Relaxed structures: Pb3SnTi2O9

In Pb3SnTi2O9, every Pb atom was replaced by Ge, Sr or Ba. Each began in the structure of Pb3SnTi2O9, and the atoms and the lattice relaxed within its symmetry.

Ba3SnTi2O9 (P4/mmm), held on the lattice of Pb3SnTi2O9, relaxed in PBE:
{"group": "P4/mmm", "cell": {"a": 4.029, "c": 12.016}, "sites": [["Ba", "1b", 0, 0, 0.5], ["Ba", "2g", 0, 0, 0.1736], ["O", "1d", 0.5, 0.5, 0.5], ["O", "2f", 0, 0.5, 0], ["O", "2h", 0.5, 0.5, 0.1746], ["O", "4i", 0, 0.5, 0.3367], ["Sn", "1c", 0.5, 0.5, 0], ["Ti", "2h", 0.5, 0.5, 0.3365]]}
